Relaxed structures: MgZnSi2O6

In MgZnSi2O6, every Si atom was replaced by Ge or Sn. Each began in the structure of MgZnSi2O6, and the atoms and the lattice relaxed within its symmetry.

MgZnGe2O6 (R3), held on the lattice of MgZnSi2O6, relaxed in PBEsol (VASP):
{"group": "R3", "cell": {"a": 4.755, "c": 13.696}, "sites": [["Ge", "3a", 0, 0, 0.1538], ["Ge", "3a", 0, 0, 0.8444], ["Mg", "3a", 0, 0, 0.355], ["O", "9b", 0.0164, 0.3161, 0.7568], ["O", "9b", 0.0456, 0.6958, 0.913], ["Zn", "3a", 0, 0, 0.6374]]}
